Monoclinic Cs2Ba2STe2 from first principles

This crystal was built from Cs2Pb2STe2 (C2/m) by replacing Pb by Ba.

The geometry is from r2SCAN (VASP, 520 eV cutoff) under symmetry constraints. Values from the hybrid HSE06 (VASP) and PBEsol (VASP) follow a separate relaxation.

Computing times, on virtual CPUs of a shared Intel Xeon server
Method | k-points | One run
r2SCAN (VASP) | 5×5×3 | not given
r2SCAN (GPAW) | 5×5×3 | 14 min on 4 CPUs
PBEsol (VASP) | 5×5×3 | not given
SCAN (GPAW) | 5×5×3 | 11 min on 4 CPUs
HSE06 (VASP) | 3×3×2 | not given
CAM-B3LYP (VASP) | 3×3×2 | not given
One run is the wall time to compute the 7-atom cell from scratch, at fixed geometry with those k-points, plus any analysis of its bands, orbitals and charges, which differs between methods. Semilocal runs correct the energies, forces and stresses of HSE06 (VASP) for a coarse k-mesh, and a single run's time leaves them out.

The cell's proportions changed by 36% as it relaxed. A machine-learned potential finds that this structure, once disturbed, distorts and gains at least 10 meV per atom. The relaxed crystal lies within 0.1 Å of the higher symmetry Immm. In a test of crystals so near a higher symmetry, about one in twenty had stopped over 1 meV per atom short of its minimum. Spin-orbit coupling is left out of the properties listed below, though the crystal holds Te. The formation energy's elemental references include the S8 molecule. The HSE06 k-mesh is coarse, which can put its gap about 0.05 eV off.

The crystal is monoclinic (C2/m). Its primitive cell in fractional coordinates:
a, b, c = 9.043, 9.043, 7.618 Å; α, β, γ = 115.04°, 115.04°, 35.21°
S 0 0 0
Te 0.177 0.177 0.6765
Te 0.823 0.823 0.3235
Cs 0.497 0.497 0.7292
Cs 0.503 0.503 0.2708
Ba 0.1931 0.1931 0.1909
Ba 0.8069 0.8069 0.8091

Method | Band gap (eV) | Formation energy (eV/atom) | Volume per atom (Å³) | Harmonic-mean electron mass (m_e)
r2SCAN | 2.54 | −1.674 | 45.98 | 0.295
HSE06 | 2.83 | −1.570 | 46.02 | 0.281
PBEsol | 2.05 | −1.411 | 43.50 | 0.264

In r2SCAN the gap is direct; the valence edge is mainly Te p and S p; the conduction edge is mainly Te s and Cs s. AK13 in the program VASP disagrees on the harmonic-mean electron mass, giving 1.008 m_e. CAM-B3LYP typically makes a semiconductor's gap 2.5 eV too wide. The hybrid CAM-B3LYP in the program VASP disagrees on the band gap, giving 5.41 eV.

At 0 K, the machine-learned potential MACE-MPA-0+D3(BJ) finds a vibration that is very soft or unstable.